Computed properties of BaSr2FeSn2O9 (P-3m1)

This crystal was derived from Sr3FeSn2O9 (P-3m1) by replacing 33.3% of the Sr by Ba in an ordered pattern.

How was it computed?
We optimised the atoms and lattice with plane-wave r2SCAN in our DFT code, keeping the symmetry. For comparison we relaxed it with the hybrid HSE06 (our DFT code) and PBEsol (VASP).

Computing times, on virtual CPUs of a shared AMD EPYC server
Method | k-points | One run
r2SCAN (our DFT code) | 6×6×4 | 2.4 min on 1 CPU
r2SCAN (VASP) | 6×6×4 | not given
PBEsol (VASP) | 6×6×4 | not given
MS-PBEl (VASP) | 6×6×4 | not given
r2SCAN+rVV10 (our DFT code) | 6×6×4 | 38 s on 6 CPUs
HSE06 (our DFT code) | 6×6×4 | 74 s on 8 CPUs
HISS (our DFT code) | 6×6×4 | 72 s on 8 CPUs
PBEsol+DMFT (w2dynamics) | 8×8×6 | not given
One run is the wall time to compute the 15-atom cell from scratch, at fixed geometry with those k-points, plus any analysis of its bands, orbitals and charges, which differs between methods. DMFT's k-points and times are for primitive cells, which can have fewer atoms, and one run covers its bands and all the iterations of its loop.

A machine-learned potential finds that this structure, once disturbed, distorts and gains at least 5 meV per atom. HSE06 tends to make a metal's bands too wide and its moments too large, so a GGA is often nearer to measurement. The density of states is a broadened average over interpolated bands, and can be 20% or more from the value at the Fermi level itself. The spins were started parallel, and another order may lie lower.

Where are the atoms?
The crystal is trigonal, P-3m1 (No. 164), with a = 5.676 Å, c = 6.975 Å. Its sites are O 3e (0, 1/2, 0), 6i (0.3280, 0.1640, 0.345); Fe 1b (0, 0, 1/2); Ba 1a (0, 0, 0); Sr 2d (1/3, 2/3, 0.344); Sn 2d (2/3, 1/3, 0.171).

What does the calculation predict?
Property | Method and value
Formation energy (eV/atom) | r2SCAN gives −2.348, HSE06 gives −2.128, PBEsol gives −2.195
Spin moment per atom (μB) | r2SCAN gives 0.27, HSE06 gives 0.27, PBEsol gives 0.26
Volume per atom (Å³) | r2SCAN gives 12.97, HSE06 gives 12.95, PBEsol gives 12.91
Density of states within 0.4 eV of E_F (states/eV per atom) | r2SCAN gives 0.09, HSE06 gives 0.07, PBEsol gives 0.24

It has no band gap in r2SCAN, and the states at the Fermi level are mainly O p and Fe d. It has none in HSE06 or HISS either. Dynamical mean-field theory (PBEsol+DMFT in w2dynamics; U = 7.2 eV and J = 0.82 eV on Fe d; a static U of 8 eV on O p) describes the paramagnet at 600 K. Such results depend on U and J, and some true Mott insulators stay metals. The paramagnet is a bad metal with frozen moments, and no quasiparticles at the Fermi level. It has unscreened d moments of up to 3.9 μB.

What is known of its stability?
At 0 K, the machine-learned potential MACE-MPA-0 finds it unstable, with imaginary vibration at the zone centre (down to 106i cm⁻¹).